Relaxed structures: TiIrGe

In TiIrGe, a fraction x of the Ge atoms was replaced by Si. Every composition used one cell of 6 atoms with 2 of these sites, and the atoms and the lattice relaxed.

TiIrGe (P-6m2), relaxed in mBEEF (VASP):
{"group": "P-6m2", "cell": {"a": 4.225, "c": 2.835}, "sites": [["Ge", "1f", "2/3", "1/3", 0.5], ["Ir", "1d", "1/3", "2/3", 0.5], ["Ti", "1a", 0, 0, 0]]}

TiIrGe (P-6m2), relaxed in r2SCAN+SOC (our DFT code):
{"group": "P-6m2", "cell": {"a": 4.254, "c": 2.864}, "sites": [["Ge", "1d", "1/3", "2/3", 0.5], ["Ir", "1f", "2/3", "1/3", 0.5], ["Ti", "1a", 0, 0, 0]]}

TiIrGe (P-6m2), relaxed in vdW-DF-cx (SIESTA):
{"group": "P-6m2", "cell": {"a": 4.272, "c": 2.845}, "sites": [["Ge", "1f", "2/3", "1/3", 0.5], ["Ir", "1d", "1/3", "2/3", 0.5], ["Ti", "1a", 0, 0, 0]]}

Ti2Ir2SiGe (P-6m2), relaxed in PBEsol (our DFT code):
{"group": "P-6m2", "cell": {"a": 4.198, "c": 5.673}, "sites": [["Ge", "1f", "2/3", "1/3", 0.5], ["Ir", "1c", "1/3", "2/3", 0], ["Ir", "1d", "1/3", "2/3", 0.5], ["Si", "1e", "2/3", "1/3", 0], ["Ti", "2g", 0, 0, 0.2489]]}

Ti2Ir2SiGe (P-6m2), relaxed in LDA (Quantum ESPRESSO):
{"group": "P-6m2", "cell": {"a": 4.169, "c": 5.629}, "sites": [["Ge", "1f", "2/3", "1/3", 0.5], ["Ir", "1c", "1/3", "2/3", 0], ["Ir", "1d", "1/3", "2/3", 0.5], ["Si", "1e", "2/3", "1/3", 0], ["Ti", "2g", 0, 0, 0.2492]]}

Ti2Ir2SiGe (P-6m2), relaxed in mBEEF (VASP):
{"group": "P-6m2", "cell": {"a": 4.181, "c": 5.675}, "sites": [["Ge", "1f", "2/3", "1/3", 0.5], ["Ir", "1c", "1/3", "2/3", 0], ["Ir", "1d", "1/3", "2/3", 0.5], ["Si", "1e", "2/3", "1/3", 0], ["Ti", "2g", 0, 0, 0.2488]]}

Ti2Ir2SiGe (P-6m2), relaxed in r2SCAN+SOC (our DFT code):
{"group": "P-6m2", "cell": {"a": 4.208, "c": 5.728}, "sites": [["Ge", "1f", "2/3", "1/3", 0.5], ["Ir", "1c", "1/3", "2/3", 0], ["Ir", "1d", "1/3", "2/3", 0.5], ["Si", "1e", "2/3", "1/3", 0], ["Ti", "2g", 0, 0, 0.2488]]}

Ti2Ir2SiGe (P-6m2), relaxed in HSE06 (our DFT code):
{"group": "P-6m2", "cell": {"a": 4.198, "c": 5.693}, "sites": [["Ge", "1f", "2/3", "1/3", 0.5], ["Ir", "1c", "1/3", "2/3", 0], ["Ir", "1d", "1/3", "2/3", 0.5], ["Si", "1e", "2/3", "1/3", 0], ["Ti", "2g", 0, 0, 0.2485]]}

Ti2Ir2SiGe (P-6m2), relaxed in vdW-DF-cx (SIESTA):
{"group": "P-6m2", "cell": {"a": 4.222, "c": 5.69}, "sites": [["Ge", "1f", "2/3", "1/3", 0.5], ["Ir", "1c", "1/3", "2/3", 0], ["Ir", "1d", "1/3", "2/3", 0.5], ["Si", "1e", "2/3", "1/3", 0], ["Ti", "2g", 0, 0, 0.249]]}

TiIrSi (P-6m2), relaxed in r2SCAN (our DFT code):
{"group": "P-6m2", "cell": {"a": 4.163, "c": 2.864}, "sites": [["Ir", "1d", "1/3", "2/3", 0.5], ["Si", "1f", "2/3", "1/3", 0.5], ["Ti", "1a", 0, 0, 0]]}

TiIrSi (P-6m2), relaxed in PBEsol (our DFT code):
{"group": "P-6m2", "cell": {"a": 4.153, "c": 2.837}, "sites": [["Ir", "1d", "1/3", "2/3", 0.5], ["Si", "1f", "2/3", "1/3", 0.5], ["Ti", "1a", 0, 0, 0]]}

TiIrSi (P-6m2), relaxed in LDA (Quantum ESPRESSO):
{"group": "P-6m2", "cell": {"a": 4.127, "c": 2.816}, "sites": [["Ir", "1d", "1/3", "2/3", 0.5], ["Si", "1f", "2/3", "1/3", 0.5], ["Ti", "1a", 0, 0, 0]]}

TiIrSi (P-6m2), relaxed in HSE06 (our DFT code):
{"group": "P-6m2", "cell": {"a": 4.152, "c": 2.847}, "sites": [["Ir", "1d", "1/3", "2/3", 0.5], ["Si", "1f", "2/3", "1/3", 0.5], ["Ti", "1a", 0, 0, 0]]}

TiIrSi (P-6m2), relaxed in vdW-DF-cx (SIESTA):
{"group": "P-6m2", "cell": {"a": 4.174, "c": 2.846}, "sites": [["Ir", "1d", "1/3", "2/3", 0.5], ["Si", "1f", "2/3", "1/3", 0.5], ["Ti", "1a", 0, 0, 0]]}
